Relaxed structures: MgCd2ZnO4

One point defect at a time was put into MgCd2ZnO4: O vacancy (next to 3 Cd, 1 Mg and 2 Zn); Cd-on-Zn antisite. The perfect cell has 32 atoms. Its lattice was held, and the atoms relaxed.

MgCd2ZnO4 (C2/m), relaxed in HSE06:
{"group": "C2/m", "cell": {"a": 10.623, "b": 3.152, "c": 5.457, "beta": 99.83}, "sites": [["Cd", "4i", 0.248, 0, 0.249], ["Mg", "2c", 0, 0, 0.5], ["O", "4i", 0.1107, 0.5, 0.3736], ["O", "4i", 0.1117, 0, 0.8678], ["Zn", "2b", 0, 0.5, 0]]}

MgCd2ZnO4 (C2/m), relaxed in r2SCAN+D3(BJ):
{"group": "C2/m", "cell": {"a": 10.604, "b": 3.134, "c": 5.427, "beta": 99.79}, "sites": [["Cd", "4i", 0.2479, 0, 0.2488], ["Mg", "2c", 0, 0, 0.5], ["O", "4i", 0.1099, 0.5, 0.3735], ["O", "4i", 0.1108, 0, 0.8676], ["Zn", "2b", 0, 0.5, 0]]}

A neutral O vacancy (next to 3 Cd, 1 Mg and 2 Zn) in MgCd2ZnO4 (C2/m), 32-atom cell, relaxed in HSE06:
31
Lattice="-5.3117 -4.7277 -0.0166 -4.363 1.5759 -5.391 0.9487 -6.3036 -5.3744" pbc="T T T"
Cd -6.326 -6.309 -9.42
O -7.887 -7.894 -8.745
Mg -3.947 -4.712 -8.217
Mg -3.885 -7.867 -8.053
Mg -3.892 -1.596 -8.055
O -5.114 -9.449 -7.434
O -5.144 -6.298 -7.355
O -5.101 -3.189 -7.34
Cd -6.722 -4.72 -6.751
Cd -6.85 -7.995 -6.694
Cd -1.524 -6.207 -6.683
O -3.051 -7.889 -6.071
O -8.32 -3.142 -6.107
O -3.046 -1.544 -6.075
Zn -4.364 -9.468 -5.411
Zn -4.443 -6.425 -5.351
Zn -4.431 -3.041 -5.352
Zn -4.358 0.026 -5.42
O -0.312 -6.347 -4.681
O -5.581 -4.736 -4.707
O -5.689 -1.562 -4.671
O -5.639 -7.881 -4.616
Cd -2.151 -4.73 -4.345
Cd -7.26 -3.164 -4.05
Cd -1.947 -1.564 -4.034
O -3.52 -3.138 -3.382
O -3.531 0.009 -3.355
O -3.518 -6.306 -3.346
Mg -4.824 -4.726 -2.689
O -0.846 -1.544 -2
Cd -2.382 -3.153 -1.381

A neutral O vacancy (next to 3 Cd, 1 Mg and 2 Zn) in MgCd2ZnO4 (C2/m), 32-atom cell, relaxed in PBEsol:
31
Lattice="-5.3119 -4.7164 -0.0206 -4.3673 1.5721 -5.3797 0.9446 -6.2886 -5.3591" pbc="T T T"
Cd -6.335 -6.291 -9.403
O -7.898 -7.875 -8.721
Mg -3.956 -4.7 -8.184
Mg -3.888 -7.849 -8.037
Mg -3.902 -1.593 -8.033
O -5.123 -9.427 -7.415
O -5.146 -6.284 -7.333
O -5.093 -3.183 -7.3
Cd -6.83 -7.955 -6.688
Cd -1.516 -6.202 -6.673
Cd -6.726 -4.701 -6.736
O -3.067 -7.874 -6.051
O -8.341 -3.13 -6.089
O -3.058 -1.53 -6.051
Zn -4.372 -9.446 -5.391
Zn -4.364 0.024 -5.402
Zn -4.439 -6.406 -5.341
Zn -4.426 -3.04 -5.342
O -0.313 -6.326 -4.675
O -5.568 -4.73 -4.701
O -5.683 -1.554 -4.662
O -5.64 -7.873 -4.615
Cd -2.199 -4.72 -4.395
Cd -7.265 -3.158 -4.05
Cd -1.949 -1.56 -4.029
O -3.527 -3.134 -3.376
O -3.526 -6.292 -3.337
O -3.542 0.013 -3.344
Mg -4.826 -4.717 -2.682
O -0.845 -1.542 -1.994
Cd -2.378 -3.153 -1.379

A neutral O vacancy (next to 3 Cd, 1 Mg and 2 Zn) in MgCd2ZnO4 (C2/m), 32-atom cell, relaxed in r2SCAN:
31
Lattice="-5.3219 -4.7215 -0.02 -4.3748 1.5738 -5.3877 0.9471 -6.2953 -5.3677" pbc="T T T"
Cd -6.344 -6.299 -9.414
O -7.914 -7.884 -8.739
Mg -3.96 -4.705 -8.206
Mg -3.895 -7.858 -8.047
Mg -3.906 -1.595 -8.048
O -5.128 -9.437 -7.426
O -5.154 -6.291 -7.346
O -5.107 -3.186 -7.326
Cd -6.851 -7.973 -6.693
Cd -1.523 -6.203 -6.679
Cd -6.739 -4.71 -6.747
O -3.069 -7.882 -6.065
O -8.352 -3.137 -6.104
O -3.064 -1.538 -6.068
Zn -4.375 -9.455 -5.401
Zn -4.37 0.025 -5.413
Zn -4.449 -6.415 -5.346
Zn -4.437 -3.039 -5.349
O -0.312 -6.335 -4.677
O -5.586 -4.731 -4.704
O -5.694 -1.558 -4.667
O -5.649 -7.875 -4.617
Cd -2.182 -4.724 -4.377
Cd -7.276 -3.161 -4.053
Cd -1.952 -1.561 -4.033
O -3.538 -3.134 -3.38
O -3.549 0.011 -3.353
O -3.537 -6.3 -3.343
Mg -4.835 -4.72 -2.686
O -0.844 -1.542 -1.997
Cd -2.385 -3.153 -1.381

A neutral O vacancy (next to 3 Cd, 1 Mg and 2 Zn) in MgCd2ZnO4 (C2/m), 32-atom cell, relaxed in r2SCAN+D3(BJ):
31
Lattice="-5.3019 -4.7007 -0.0203 -4.3588 1.5669 -5.3643 0.9431 -6.2676 -5.344" pbc="T T T"
Cd -6.32 -6.274 -9.37
O -7.888 -7.848 -8.705
Mg -3.943 -4.687 -8.165
Mg -3.881 -7.825 -8.014
Mg -3.894 -1.585 -8.015
O -5.108 -9.395 -7.393
O -5.133 -6.264 -7.314
O -5.098 -3.171 -7.311
Cd -6.835 -7.946 -6.66
Cd -6.717 -4.693 -6.717
Cd -1.529 -6.168 -6.646
O -8.323 -3.126 -6.078
O -3.056 -7.847 -6.04
O -3.057 -1.537 -6.045
Zn -4.359 -9.413 -5.378
Zn -4.357 0.024 -5.389
Zn -4.423 -6.378 -5.325
Zn -4.412 -3.035 -5.33
O -0.315 -6.305 -4.654
O -5.561 -4.707 -4.687
O -5.628 -7.836 -4.6
O -5.669 -1.553 -4.649
Cd -2.153 -4.704 -4.331
Cd -7.248 -3.147 -4.036
Cd -1.945 -1.552 -4.015
O -3.525 -3.12 -3.363
O -3.528 -6.273 -3.329
O -3.539 0.009 -3.343
Mg -4.817 -4.699 -2.674
O -0.841 -1.531 -1.989
Cd -2.375 -3.137 -1.373

A neutral Cd-on-Zn antisite in MgCd2ZnO4 (C2/m), 32-atom cell, relaxed in HSE06:
{"group": "P-1", "cell": {"a": 7.111, "b": 7.112, "c": 8.338, "alpha": 75.45, "beta": 65.22, "gamma": 71.78}, "sites": [["Cd", "1c", 0, 0.5, 0], ["Cd", "2i", 0.0621, 0.9334, 0.8101], ["Cd", "2i", 0.1906, 0.8171, 0.4316], ["Cd", "2i", 0.3077, 0.6879, 0.0633], ["Cd", "2i", 0.4432, 0.5635, 0.6841], ["Mg", "2i", 0.1269, 0.3736, 0.6208], ["Mg", "2i", 0.3778, 0.1212, 0.8735], ["O", "2i", 0.052, 0.218, 0.8898], ["O", "2i", 0.0868, 0.6481, 0.71], ["O", "2i", 0.1725, 0.1074, 0.5225], ["O", "2i", 0.2003, 0.5193, 0.3516], ["O", "2i", 0.2974, 0.9847, 0.146], ["O", "2i", 0.3469, 0.3858, 0.9725], ["O", "2i", 0.419, 0.8556, 0.7737], ["O", "2i", 0.4504, 0.2699, 0.6049], ["Zn", "1f", 0.5, 0, 0.5], ["Zn", "2i", 0.2525, 0.249, 0.2521]]}

A neutral Cd-on-Zn antisite in MgCd2ZnO4 (C2/m), 32-atom cell, relaxed in PBEsol:
{"group": "P-1", "cell": {"a": 7.104, "b": 7.105, "c": 8.316, "alpha": 75.48, "beta": 65.23, "gamma": 71.64}, "sites": [["Cd", "1c", 0, 0.5, 0], ["Cd", "2i", 0.0622, 0.9322, 0.8098], ["Cd", "2i", 0.1906, 0.8177, 0.4308], ["Cd", "2i", 0.3067, 0.6878, 0.0632], ["Cd", "2i", 0.4432, 0.5635, 0.6841], ["Mg", "2i", 0.1271, 0.3734, 0.6206], ["Mg", "2i", 0.3779, 0.121, 0.8734], ["O", "2i", 0.0532, 0.2176, 0.889], ["O", "2i", 0.0854, 0.6479, 0.7097], ["O", "2i", 0.1742, 0.1074, 0.5214], ["O", "2i", 0.1999, 0.5187, 0.3515], ["O", "2i", 0.2978, 0.9859, 0.1455], ["O", "2i", 0.3468, 0.3847, 0.9734], ["O", "2i", 0.4202, 0.8558, 0.7727], ["O", "2i", 0.45, 0.2692, 0.6051], ["Zn", "1f", 0.5, 0, 0.5], ["Zn", "2i", 0.2525, 0.2494, 0.2518]]}

A neutral Cd-on-Zn antisite in MgCd2ZnO4 (C2/m), 32-atom cell, relaxed in r2SCAN:
{"group": "P-1", "cell": {"a": 7.115, "b": 7.116, "c": 8.327, "alpha": 75.47, "beta": 65.26, "gamma": 71.63}, "sites": [["Cd", "1c", 0, 0.5, 0], ["Cd", "2i", 0.0623, 0.9326, 0.8099], ["Cd", "2i", 0.1906, 0.8175, 0.4311], ["Cd", "2i", 0.307, 0.6879, 0.0632], ["Cd", "2i", 0.4432, 0.5634, 0.6841], ["Mg", "2i", 0.1271, 0.3734, 0.6206], ["Mg", "2i", 0.378, 0.1209, 0.8734], ["O", "2i", 0.0534, 0.2177, 0.889], ["O", "2i", 0.086, 0.6474, 0.7096], ["O", "2i", 0.1735, 0.1078, 0.5219], ["O", "2i", 0.1997, 0.5187, 0.3518], ["O", "2i", 0.298, 0.9856, 0.1454], ["O", "2i", 0.347, 0.3847, 0.973], ["O", "2i", 0.42, 0.8561, 0.7731], ["O", "2i", 0.4499, 0.2692, 0.6052], ["Zn", "1f", 0.5, 0, 0.5], ["Zn", "2i", 0.2526, 0.2492, 0.252]]}

A neutral Cd-on-Zn antisite in MgCd2ZnO4 (C2/m), 32-atom cell, relaxed in r2SCAN+D3(BJ):
{"group": "P-1", "cell": {"a": 7.086, "b": 7.087, "c": 8.29, "alpha": 75.48, "beta": 65.27, "gamma": 71.6}, "sites": [["Cd", "1c", 0, 0.5, 0], ["Cd", "2i", 0.0623, 0.9322, 0.8099], ["Cd", "2i", 0.1906, 0.8175, 0.4308], ["Cd", "2i", 0.3067, 0.688, 0.0632], ["Cd", "2i", 0.4433, 0.5634, 0.6841], ["Mg", "2i", 0.1271, 0.3733, 0.6206], ["Mg", "2i", 0.378, 0.1209, 0.8734], ["O", "2i", 0.0538, 0.2176, 0.8887], ["O", "2i", 0.086, 0.6471, 0.7095], ["O", "2i", 0.1735, 0.1079, 0.5219], ["O", "2i", 0.1994, 0.5187, 0.3519], ["O", "2i", 0.2982, 0.9858, 0.1451], ["O", "2i", 0.3471, 0.3845, 0.9729], ["O", "2i", 0.4201, 0.8562, 0.7731], ["O", "2i", 0.4498, 0.269, 0.6053], ["Zn", "1f", 0.5, 0, 0.5], ["Zn", "2i", 0.2525, 0.2494, 0.2518]]}
